Crystal record: SrAg2Zn2 (I4/mmm)

SrAg2Zn2 was modelled from SrAg2Sn2 (I4/mmm) by replacing Sn by Zn.

LDA: plane-wave DFT (GPAW), gave the structure
PET-OMAD-S: machine-learned potential, relaxed for itself
PBEsol: plane-wave DFT (VASP), relaxed for itself

Computing times, on virtual CPUs of a shared server
Method | k-points | One run
LDA (GPAW) | 8×8×8 | 2.3 min on 2 CPUs
PBEsol (VASP) | 8×8×8 | not given
r2SCAN (VASP) | 8×8×8 | not given
PET-OMAD-S | n/a | under 1 s on 1 CPU
One run is the wall time to compute the 5-atom cell from scratch, at fixed geometry with those k-points, plus any analysis of its bands, orbitals and charges, which differs between methods.

The density of states is a broadened average over interpolated bands, and can be 20% or more from the value at the Fermi level itself.

Property | LDA | PET-OMAD-S | PBEsol
Formation energy (eV/atom) | −0.206 | −0.203 | −0.190
Volume per atom (Å³) | 19.96 | 20.82 | 20.99
Bulk modulus (GPa) | n/a | 58 | n/a
Density of states at E_F (states/eV per atom) | 0.45 | n/a | 0.45
Highest phonon at Γ (cm⁻¹) | n/a | 193 | n/a

It has no band gap in LDA. Local-orbital revPBE in the program SIESTA disagrees on the volume per atom, giving 23.22 Å³.

At 0 K, LDA in the program VASP finds no imaginary vibration at the zone centre.

The crystal is tetragonal (I4/mmm). Its primitive cell in extended XYZ format, in Å:
5
Lattice="-4.4224 0 0 0 4.4224 0 2.2112 -2.2112 -5.103" pbc="T T T"
Sr 0 0 0
Ag 0 2.211 -2.551
Ag -2.211 0 -2.551
Zn -2.211 2.211 -1.227
Zn 0 0 -3.876